Relaxed structures: Cd2SeSO8

In Cd2SeSO8, one Cd atom in 4 (site 2 of 2) was replaced by Ag, In or Bi. All runs used one cell of 24 atoms, in which the atoms and the lattice relaxed.

Ag substituting for Cd (site 2 of 2) in Cd2SeSO8 (Pm), 1 in 4, spin-polarized, relaxed in PBE (VASP):
24
Lattice="-4.6658 0 -4.864 5.2455 0 -5.0882 -4.9556 -6.6941 0.1121" pbc="T T T"
O -1.136 -3.406 -8.994
Se -2.767 -3.349 -8.663
Ag 1.062 0 -8.724
O -2.982 -3.345 -7.006
O -0.59 -1.199 -6.91
O -5.546 -5.495 -6.798
O 2.284 0 -6.845
O -2.715 0 -6.649
S 3.733 0 -6.506
S -1.27 0 -6.317
Cd -0.341 -3.312 -6.116
Cd -5.297 -3.382 -6.004
O 3.799 0 -5.011
O -1.169 0 -4.834
O 1.178 -2.021 -4.556
O 1.06 -4.629 -4.534
O -3.778 -4.673 -4.444
O -3.895 -2.065 -4.422
O -1.426 -3.288 -4.018
Se -3.057 -3.345 -3.687
Cd 0.73 0 -3.626
O -3.272 -3.349 -2.03
O -0.819 -1.199 -1.987
O -5.775 -5.495 -1.875

In substituting for Cd (site 2 of 2) in Cd2SeSO8 (Pm), 1 in 4, relaxed in PBE (VASP):
24
Lattice="-4.8207 0 -5.0022 5.1687 0 -4.9913 -4.9947 -6.6683 -0.0055" pbc="T T T"
O -1.345 -3.337 -9.111
Se -2.989 -3.348 -8.777
In 0.717 0 -8.568
O -5.682 -5.484 -7.06
O -3.211 -3.304 -7.111
O -0.687 -1.184 -7.055
O -2.844 0 -6.821
O 2.111 0 -6.775
S -1.428 0 -6.435
S 3.556 0 -6.415
Cd -5.398 -3.323 -6.139
Cd -0.404 -3.346 -6.134
O -1.309 0 -4.967
O 3.649 0 -4.924
O -3.969 -4.614 -4.555
O 1.048 -4.74 -4.467
O 1.026 -2.054 -4.549
O -3.946 -1.929 -4.473
O -1.519 -3.331 -4.114
Se -3.163 -3.32 -3.781
Cd 0.63 0 -3.668
O -3.385 -3.364 -2.114
O -5.907 -5.476 -2.019
O -0.912 -1.192 -2.014

Bi substituting for Cd (site 2 of 2) in Cd2SeSO8 (Pm), 1 in 4, relaxed in PBE (VASP):
24
Lattice="-4.9312 0 -5.1113 5.1374 0 -4.9559 -5.0343 -6.8458 -0.0777" pbc="T T T"
O -1.49 -3.341 -9.243
Se -3.148 -3.345 -8.913
Bi 0.691 0 -8.649
O -5.868 -5.66 -7.164
O -3.401 -3.406 -7.237
O -0.833 -1.186 -7.086
O -2.995 0 -6.885
O 2.083 0 -6.686
S -1.583 0 -6.481
S 3.542 0 -6.394
Cd -5.506 -3.413 -6.263
Cd -0.471 -3.433 -6.185
O -1.484 0 -5.007
O 3.676 0 -4.899
O -4.083 -4.801 -4.634
O -4.003 -2.127 -4.623
O 0.952 -2.045 -4.556
O 1.031 -4.719 -4.545
O -1.593 -3.505 -4.21
Se -3.251 -3.5 -3.879
Cd 0.573 0 -3.706
O -3.504 -3.44 -2.203
O -5.961 -5.647 -2.114
O -0.927 -1.199 -2.036
